Hexagonal Ca3NSb from first principles

The starting structure is a calculated one from the Alexandria database (agm002164299).

Our DFT code relaxed the cell in HSE06, with our DFT code's soft PAW datasets, plane waves to 420 eV, Gaussian smearing of 0.02 eV. A copy was also relaxed with r2SCAN (our DFT code) and r2SCAN+D4+SOC (our DFT code).

Computing times, on virtual CPUs of a shared AMD EPYC server
Method | k-points | One run
HSE06 (our DFT code) | 5×5×5 | 39 s on 4 CPUs
r2SCAN (our DFT code) | 5×5×5 | 43 s on 1 CPU
r2SCAN+D4+SOC (our DFT code) | 5×5×5 | 51 s on 2 CPUs
r2SCAN50 (our DFT code) | 3×3×3 | 58 s on 2 CPUs
One run is the wall time to compute the 10-atom cell from scratch, at fixed geometry with those k-points, plus any analysis of its bands, orbitals and charges, which differs between methods. Semilocal runs correct the energies, forces and stresses of r2SCAN50 (our DFT code) for a coarse k-mesh, and a single run's time leaves them out.

data_Ca3NSb
_symmetry_space_group_name_H-M 'P63/mmc'
_symmetry_Int_Tables_number 194
_cell_length_a 6.856
_cell_length_b 6.856
_cell_length_c 5.958
_cell_angle_alpha 90
_cell_angle_beta 90
_cell_angle_gamma 120
loop_
_atom_site_label
_atom_site_fract_x
_atom_site_fract_y
_atom_site_fract_z
N1 0 0 0
Ca1 0.3034 0.1517 0.25
Sb1 0.3333 0.6667 0.25

Ca has 2 N at 2.34 and 4 Sb at 3.43 to 3.68 Å.

At 0 K, HSE06 finds no imaginary vibration at the zone centre.

Property | HSE06 | r2SCAN | r2SCAN+D4+SOC
Band gap (eV) | 1.28 | 1.00 | 0.95
Formation energy (eV/atom) | −1.082 | −1.229 | n/a
Volume per atom (Å³) | 24.25 | 24.11 | 23.84
Harmonic-mean electron mass (m_e) | n/a | 0.452 | 0.454
Harmonic-mean hole mass (m_e) | n/a | 0.22 | 0.21

In HSE06 the gap is indirect. r2SCAN50 typically makes a semiconductor's gap 2.2 eV too wide. The hybrid r2SCAN50 in our DFT code disagrees on the band gap, giving 3.37 eV. Local-orbital LDA in the program CP2K disagrees on the band gap, giving 0.48 eV. rMGGAC in the program VASP has no result, as it failed a test of convergence.

A sample of this composition has been made, with a cell that fits Pm-3m (Chern et al., 1991).